Tetragonal Sn2HfZrO6 from first principles

Sn2HfZrO6 was built from Pb2HfZrO6 (P4mm; itself made from Pb2ZrTiO6 by substitution) by replacing Pb by Sn.

The geometry is from r2SCAN (VASP, 520 eV cutoff) under symmetry constraints. Single-point runs followed with the hybrid HSE06@PBE (GPAW). Values from PBEsol (VASP) follow a separate relaxation.

Computing times, on virtual CPUs of a shared server
Method | k-points | One run
r2SCAN (VASP) | 4×4×6 | not given
r2SCAN (GPAW) | 4×4×6 | 4.8 min on 6 CPUs
PBEsol (VASP) | 4×4×6 | not given
rSCAN (GPAW) | 4×4×6 | 6 min on 6 CPUs
HSE06@PBE (GPAW) | 2×2×3 | 2.2 min on 2 CPUs
One run is the wall time to compute the 10-atom cell from scratch, at fixed geometry with those k-points, plus any analysis of its bands, orbitals and charges, which differs between methods.

A machine-learned potential finds that this structure, once disturbed, distorts and gains at least 42 meV per atom.

The crystal is tetragonal (P4mm). Its primitive cell in POSCAR format:
Sn2HfZrO6
1.0
0 -4.0772 4.0772
0 4.0772 4.0772
-4.2824 0 0
O Zr Hf Sn
6 1 1 2
Direct
0.7515 0.2485 0.6528
0.2485 0.2485 0.6528
0.7515 0.7515 0.6528
0.2485 0.7515 0.6528
0 0 0.1021
0.5 0.5 0.0955
0.5 0.5 0.548
0 0 0.5541
0.5 0 0.964
0 0.5 0.964

At 0 K, the machine-learned potential SevenNet-0 finds it unstable, with imaginary vibration at the zone centre (down to 102i cm⁻¹).

Property | Method and value
Band gap (eV) | r2SCAN gives 1.64, HSE06@PBE gives 2.20, PBEsol gives 1.29
Formation energy (eV/atom) | r2SCAN gives −2.683, PBEsol gives −2.556
Volume per atom (Å³) | r2SCAN gives 14.24, PBEsol gives 14.05
Harmonic-mean electron mass (m_e) | r2SCAN gives 0.332, PBEsol gives 0.330
Harmonic-mean hole mass (m_e) | r2SCAN gives 0.54, PBEsol gives 0.50

In r2SCAN the gap is indirect; the valence edge is mainly O p and Sn s; the conduction edge is mainly Sn p.